Relaxed structures: LiHSe

In LiHSe, every Se atom was replaced by S or Te. Each began in the structure of LiHSe, and the atoms and the lattice relaxed within its symmetry.

LiHSe (Ama2), relaxed in r2SCAN (our DFT code):
{"group": "Ama2", "cell": {"a": 6.378, "b": 5.942, "c": 5.805}, "sites": [["H", "4b", 0.25, 0.0709, 0.4461], ["Li", "4a", 0, 0, 0.9994], ["Se", "4b", 0.25, 0.2396, 0.2617]]}

LiHSe (Ama2), relaxed in PBEsol (VASP):
{"group": "Ama2", "cell": {"a": 6.395, "b": 5.986, "c": 5.515}, "sites": [["H", "4b", 0.25, 0.0839, 0.4636], ["Li", "4a", 0, 0, 0.9905], ["Se", "4b", 0.25, 0.2394, 0.253]]}

LiHSe (Ama2), relaxed in optPBE-vdW (VASP):
{"group": "Ama2", "cell": {"a": 6.408, "b": 5.987, "c": 5.833}, "sites": [["H", "4b", 0.25, 0.0712, 0.4474], ["Li", "4a", 0, 0, 0.999], ["Se", "4b", 0.25, 0.2403, 0.2608]]}

LiHSe (Ama2), relaxed in LDA (our DFT code):
{"group": "Ama2", "cell": {"a": 6.268, "b": 5.875, "c": 5.38}, "sites": [["H", "4b", 0.25, 0.0825, 0.4689], ["Li", "4a", 0, 0, 0.9874], ["Se", "4b", 0.25, 0.2384, 0.251]]}

LiHSe (Ama2), relaxed in r2SCAN+D4 (our DFT code):
{"group": "Ama2", "cell": {"a": 6.342, "b": 5.912, "c": 5.771}, "sites": [["H", "4b", 0.25, 0.0701, 0.4471], ["Li", "4a", 0, 0, 0.9988], ["Se", "4b", 0.25, 0.2394, 0.2614]]}

LiHSe (Ama2), relaxed in PBE0 (our DFT code):
{"group": "Ama2", "cell": {"a": 6.391, "b": 5.939, "c": 5.811}, "sites": [["H", "4b", 0.25, 0.0697, 0.4459], ["Li", "4a", 0, 0, 0.999], ["Se", "4b", 0.25, 0.239, 0.2623]]}

LiHSe (Ama2), relaxed in HSE06 (our DFT code):
{"group": "Ama2", "cell": {"a": 6.395, "b": 5.931, "c": 5.826}, "sites": [["H", "4b", 0.25, 0.0688, 0.4449], ["Li", "4a", 0, 0, 0.9996], ["Se", "4b", 0.25, 0.2392, 0.2627]]}

LiHS (Ama2), relaxed in r2SCAN (our DFT code):
{"group": "Ama2", "cell": {"a": 6.11, "b": 5.57, "c": 5.544}, "sites": [["H", "4b", 0.25, 0.0672, 0.4392], ["Li", "4a", 0, 0, 0.0013], ["S", "4b", 0.25, 0.2368, 0.2667]]}

LiHS (Ama2), relaxed in optPBE-vdW (VASP):
{"group": "Ama2", "cell": {"a": 6.129, "b": 5.606, "c": 5.555}, "sites": [["H", "4b", 0.25, 0.0687, 0.4403], ["Li", "4a", 0, 0, 0.0006], ["S", "4b", 0.25, 0.237, 0.2663]]}

LiHS (Ama2), relaxed in LDA (our DFT code):
{"group": "Ama2", "cell": {"a": 5.978, "b": 5.348, "c": 5.363}, "sites": [["H", "4b", 0.25, 0.0538, 0.4438], ["Li", "4a", 0, 0, 0.9985], ["S", "4b", 0.25, 0.2354, 0.265]]}

LiHS (Ama2), relaxed in r2SCAN+D4 (our DFT code):
{"group": "Ama2", "cell": {"a": 6.079, "b": 5.544, "c": 5.507}, "sites": [["H", "4b", 0.25, 0.0667, 0.4403], ["Li", "4a", 0, 0, 0.0006], ["S", "4b", 0.25, 0.2366, 0.2663]]}

LiHTe (Ama2), relaxed in PBEsol (VASP):
{"group": "Ama2", "cell": {"a": 6.792, "b": 6.522, "c": 6.022}, "sites": [["H", "4b", 0.25, 0.0701, 0.4695], ["Li", "4a", 0, 0, 0.9843], ["Te", "4b", 0.25, 0.2342, 0.2534]]}

LiHTe (Ama2), relaxed in optPBE-vdW (VASP):
{"group": "Ama2", "cell": {"a": 6.819, "b": 6.541, "c": 6.361}, "sites": [["H", "4b", 0.25, 0.0616, 0.4536], ["Li", "4a", 0, 0, 0.9939], ["Te", "4b", 0.25, 0.2372, 0.2596]]}

LiHTe (Ama2), relaxed in LDA (our DFT code):
{"group": "Ama2", "cell": {"a": 6.639, "b": 6.366, "c": 5.947}, "sites": [["H", "4b", 0.25, 0.0632, 0.4703], ["Li", "4a", 0, 0, 0.9833], ["Te", "4b", 0.25, 0.2327, 0.2536]]}

LiHTe (Ama2), relaxed in r2SCAN+D4 (our DFT code):
{"group": "Ama2", "cell": {"a": 6.755, "b": 6.476, "c": 6.316}, "sites": [["H", "4b", 0.25, 0.0606, 0.4527], ["Li", "4a", 0, 0, 0.994], ["Te", "4b", 0.25, 0.236, 0.2606]]}

LiHTe (Ama2), relaxed in PBE0 (our DFT code):
{"group": "Ama2", "cell": {"a": 6.806, "b": 6.478, "c": 6.368}, "sites": [["H", "4b", 0.25, 0.0586, 0.4505], ["Li", "4a", 0, 0, 0.9947], ["Te", "4b", 0.25, 0.2355, 0.262]]}

LiHTe (Ama2), relaxed in HSE06 (our DFT code):
{"group": "Ama2", "cell": {"a": 6.814, "b": 6.476, "c": 6.371}, "sites": [["H", "4b", 0.25, 0.0587, 0.4502], ["Li", "4a", 0, 0, 0.995], ["Te", "4b", 0.25, 0.2357, 0.262]]}

LiHS (Ama2), held on the lattice of LiHSe, relaxed in r2SCAN (our DFT code):
{"group": "Ama2", "cell": {"a": 6.376, "b": 5.916, "c": 5.836}, "sites": [["H", "4b", 0.25, 0.0807, 0.4331], ["Li", "4a", 0, 0, 0.0057], ["S", "4b", 0.25, 0.2398, 0.2684]]}

LiHS (Ama2), held on the lattice of LiHSe, relaxed in PBEsol (VASP):
{"group": "Ama2", "cell": {"a": 6.395, "b": 5.986, "c": 5.514}, "sites": [["H", "4b", 0.25, 0.0915, 0.4469], ["Li", "4a", 0, 0, 0.9995], ["S", "4b", 0.25, 0.2403, 0.2609]]}

LiHS (Ama2), held on the lattice of LiHSe, relaxed in optPBE-vdW (VASP):
{"group": "Ama2", "cell": {"a": 6.409, "b": 5.995, "c": 5.824}, "sites": [["H", "4b", 0.25, 0.0844, 0.4356], ["Li", "4a", 0, 0, 0.0042], ["S", "4b", 0.25, 0.2402, 0.2675]]}

LiHS (Ama2), held on the lattice of LiHSe, relaxed in LDA (our DFT code):
{"group": "Ama2", "cell": {"a": 6.265, "b": 5.864, "c": 5.395}, "sites": [["H", "4b", 0.25, 0.0876, 0.4508], ["Li", "4a", 0, 0, 0.9971], ["S", "4b", 0.25, 0.2395, 0.2593]]}

LiHS (Ama2), held on the lattice of LiHSe, relaxed in r2SCAN+D4 (our DFT code):
{"group": "Ama2", "cell": {"a": 6.342, "b": 5.903, "c": 5.78}, "sites": [["H", "4b", 0.25, 0.0812, 0.4349], ["Li", "4a", 0, 0, 0.0048], ["S", "4b", 0.25, 0.2396, 0.2675]]}

LiHS (Ama2), held on the lattice of LiHSe, relaxed in PBE0 (our DFT code):
{"group": "Ama2", "cell": {"a": 6.39, "b": 5.918, "c": 5.836}, "sites": [["H", "4b", 0.25, 0.081, 0.4332], ["Li", "4a", 0, 0, 0.0054], ["S", "4b", 0.25, 0.2399, 0.2687]]}

LiHS (Ama2), held on the lattice of LiHSe, relaxed in HSE06 (our DFT code):
{"group": "Ama2", "cell": {"a": 6.395, "b": 5.919, "c": 5.84}, "sites": [["H", "4b", 0.25, 0.081, 0.433], ["Li", "4a", 0, 0, 0.0055], ["S", "4b", 0.25, 0.24, 0.2687]]}
